CdSe5 (Pmn21)

The starting structure is that of CdSO4 (Pmn2_1), with O replaced by Se and S replaced by Se.

PBE+D3(BJ): plane-wave DFT (our DFT code), gave the structure
HSE06@PBE: hybrid DFT (GPAW), at the PBE+D3(BJ) geometry
r2SCAN+D4: meta-GGA DFT (our DFT code), at the PBE+D3(BJ) geometry
LDA: plane-wave DFT (VASP), at the PBE+D3(BJ) geometry

Computing times, on virtual CPUs of a shared Intel Xeon (Granite Rapids) server
Method | k-points | One run
PBE+D3(BJ) (our DFT code) | 4×4×5 | 3.5 min on 2 CPUs
LDA (VASP) | 4×4×5 | not given
r2SCAN+D4 (our DFT code) | 4×4×5 | 7.2 min on 2 CPUs
HSE06@PBE (GPAW) | 2×2×3 | not given
One run is the wall time to compute the 12-atom cell from scratch, at fixed geometry with those k-points, plus any analysis of its bands, orbitals and charges, which differs between methods.

A machine-learned potential finds that this structure, once disturbed, distorts and gains at least 20 meV per atom. In PBE+D3(BJ), the conduction edge lies off the points of symmetry and was only roughly located, which at times puts the electron mass 10% or more off.

The crystal is orthorhombic (Pmn21). Its primitive cell in fractional coordinates:
a, b, c = 7.674, 7.148, 6.989 Å; α, β, γ = 90°, 90°, 90°
Se 0.7224 0.6604 0.5127
Se 0.7776 0.3396 0.0127
Se 0.2224 0.3396 0.0127
Se 0.2776 0.6604 0.5127
Se 0 0.4098 0.777
Se 0.5 0.5902 0.277
Se 0 0.8715 0.0666
Se 0.5 0.1285 0.5666
Se 0.5 0.2366 0.2589
Se 0 0.7634 0.7589
Cd 0.5 0.4493 0.7677
Cd 0 0.5507 0.2677

Cd has 5 Se at 2.69 to 2.89 Å.

In PBE+D3(BJ) it is unstable against its elements.

Band gap (eV): PBE+D3(BJ) gives 0.43, HSE06@PBE gives 1.05, r2SCAN+D4 gives 0.57, LDA gives 0.35
Formation energy (eV/atom): PBE+D3(BJ) gives 0.062
Volume per atom (Å³): PBE+D3(BJ) gives 31.94
Harmonic-mean electron mass (m_e): PBE+D3(BJ) gives 0.712, LDA gives 0.643
Harmonic-mean hole mass (m_e): PBE+D3(BJ) gives 0.76, LDA gives 0.69

In PBE+D3(BJ) the gap is indirect; the valence edge is mainly Se p; the conduction edge is mainly Se p.